Relaxed structures: NiBrI

One point defect at a time was put into NiBrI: Ni vacancy; H interstitial. The perfect cell has 24 atoms. Its lattice was held, and the atoms relaxed.

A neutral Ni vacancy in NiBrI (R3m), 24-atom cell, spin-polarized, relaxed in PBE+D3(BJ) (VASP):
{"group": "R3m", "cell": {"a": 7.568, "c": 36.607}, "sites": [["Br", "3a", 0, 0, 0.1261], ["Br", "3a", 0, 0, 0.6281], ["Br", "9b", 0.167, 0.334, 0.9618], ["Br", "9b", 0.1776, 0.3553, 0.4613], ["I", "3a", 0, 0, 0.3749], ["I", "3a", 0, 0, 0.8753], ["I", "9b", 0.0003, 0.5001, 0.3742], ["I", "9b", 0.0058, 0.5029, 0.8716], ["Ni", "3a", 0, 0, 0.9992], ["Ni", "9b", 0.0004, 0.5002, 0.9993], ["Ni", "9b", 0.0038, 0.5019, 0.4978]]}

A neutral H interstitial in NiBrI (R3m), 24-atom cell, spin-polarized, relaxed in PBE+D3(BJ) (VASP):
25
Lattice="-7.5679 0 0 -3.784 6.554 0 3.784 -2.1847 -12.2024" pbc="T T T"
Ni 0.043 -2.157 -12.134
Ni -5.638 1.114 -12.122
Ni -1.846 1.115 -12.134
H -2.93 -1.691 -11.393
Br 1.966 -1.119 -10.787
Br 0.014 2.262 -10.787
Br -3.749 2.205 -10.748
Br -1.507 -0.87 -10.558
I -5.627 1.121 -7.559
I -7.504 4.406 -7.553
I -1.838 1.137 -7.526
I -3.718 4.394 -7.526
Ni -5.617 -1.059 -6.016
Ni -1.834 -1.059 -6.015
Ni -7.509 2.219 -6.016
Ni -3.731 2.215 -6.01
Br -3.741 0.036 -4.649
Br 0.054 0.031 -4.636
Br -5.623 3.296 -4.649
Br -1.825 3.315 -4.628
I -5.817 5.38 -1.604
I -3.738 2.211 -1.466
I -7.537 2.14 -1.396
I -9.483 5.511 -1.396
Ni -3.971 6.446 -0.095
